Relaxed structures: Sc2InAl2N5

A uniaxial stress strained Sc2InAl2N5 along [0001]. Positive strain is tensile. Indices refer to the conventional cell of the ordered crystal (R-3m). The atoms and the rest of the lattice relaxed, so that the only stress is the imposed one.

Sc2InAl2N5 (R-3m), relaxed in PBE (SIESTA):
{"group": "R-3m", "cell": {"a": 3.124, "c": 37.988}, "sites": [["Al", "6c", 0, 0, 0.3026], ["In", "3b", 0, 0, 0.5], ["N", "3a", 0, 0, 0], ["N", "6c", 0, 0, 0.2045], ["N", "6c", 0, 0, 0.394], ["Sc", "6c", 0, 0, 0.0954]]}

Sc2InAl2N5 (R-3m), -1% uniaxial strain along [0001], relaxed in PBEsol (VASP):
{"group": "R-3m", "cell": {"a": 3.095, "c": 37.178}, "sites": [["Al", "6c", 0, 0, 0.3025], ["In", "3b", 0, 0, 0.5], ["N", "3a", 0, 0, 0], ["N", "6c", 0, 0, 0.204], ["N", "6c", 0, 0, 0.394], ["Sc", "6c", 0, 0, 0.0956]]}

Sc2InAl2N5 (R-3m), -1% uniaxial strain along [0001], relaxed in PBE (SIESTA):
{"group": "R-3m", "cell": {"a": 3.129, "c": 37.609}, "sites": [["Al", "6c", 0, 0, 0.3026], ["In", "3b", 0, 0, 0.5], ["N", "3a", 0, 0, 0], ["N", "6c", 0, 0, 0.2044], ["N", "6c", 0, 0, 0.3941], ["Sc", "6c", 0, 0, 0.0954]]}

Sc2InAl2N5 (R-3m), +1% uniaxial strain along [0001], relaxed in PBEsol (VASP):
{"group": "R-3m", "cell": {"a": 3.084, "c": 37.929}, "sites": [["Al", "6c", 0, 0, 0.3025], ["In", "3b", 0, 0, 0.5], ["N", "3a", 0, 0, 0], ["N", "6c", 0, 0, 0.204], ["N", "6c", 0, 0, 0.394], ["Sc", "6c", 0, 0, 0.0955]]}

Sc2InAl2N5 (R-3m), +1% uniaxial strain along [0001], relaxed in PBE (SIESTA):
{"group": "R-3m", "cell": {"a": 3.119, "c": 38.369}, "sites": [["Al", "6c", 0, 0, 0.3026], ["In", "3b", 0, 0, 0.5], ["N", "3a", 0, 0, 0], ["N", "6c", 0, 0, 0.2045], ["N", "6c", 0, 0, 0.394], ["Sc", "6c", 0, 0, 0.0953]]}

Sc2InAl2N5 (R-3m), +2% uniaxial strain along [0001], relaxed in PBEsol (VASP):
{"group": "R-3m", "cell": {"a": 3.079, "c": 38.305}, "sites": [["Al", "6c", 0, 0, 0.3025], ["In", "3b", 0, 0, 0.5], ["N", "3a", 0, 0, 0], ["N", "6c", 0, 0, 0.204], ["N", "6c", 0, 0, 0.3939], ["Sc", "6c", 0, 0, 0.0955]]}

Sc2InAl2N5 (R-3m), +2% uniaxial strain along [0001], relaxed in r2SCAN (VASP):
{"group": "R-3m", "cell": {"a": 3.086, "c": 38.496}, "sites": [["Al", "6c", 0, 0, 0.3027], ["In", "3b", 0, 0, 0.5], ["N", "3a", 0, 0, 0], ["N", "6c", 0, 0, 0.2039], ["N", "6c", 0, 0, 0.3936], ["Sc", "6c", 0, 0, 0.0954]]}

Sc2InAl2N5 (R-3m), +2% uniaxial strain along [0001], relaxed in PBE (SIESTA):
{"group": "R-3m", "cell": {"a": 3.114, "c": 38.749}, "sites": [["Al", "6c", 0, 0, 0.3026], ["In", "3b", 0, 0, 0.5], ["N", "3a", 0, 0, 0], ["N", "6c", 0, 0, 0.2045], ["N", "6c", 0, 0, 0.394], ["Sc", "6c", 0, 0, 0.0953]]}

Sc2InAl2N5 (R-3m), +2% uniaxial strain along [0001], other dimensions held, relaxed in PBEsol (VASP):
{"group": "R-3m", "cell": {"a": 3.089, "c": 38.305}, "sites": [["Al", "6c", 0, 0, 0.3025], ["In", "3b", 0, 0, 0.5], ["N", "3a", 0, 0, 0], ["N", "6c", 0, 0, 0.204], ["N", "6c", 0, 0, 0.394], ["Sc", "6c", 0, 0, 0.0955]]}

Sc2InAl2N5 (R-3m), +2% uniaxial strain along [0001], other dimensions held, relaxed in PBE (SIESTA):
{"group": "R-3m", "cell": {"a": 3.124, "c": 38.749}, "sites": [["Al", "6c", 0, 0, 0.3026], ["In", "3b", 0, 0, 0.5], ["N", "3a", 0, 0, 0], ["N", "6c", 0, 0, 0.2045], ["N", "6c", 0, 0, 0.394], ["Sc", "6c", 0, 0, 0.0954]]}
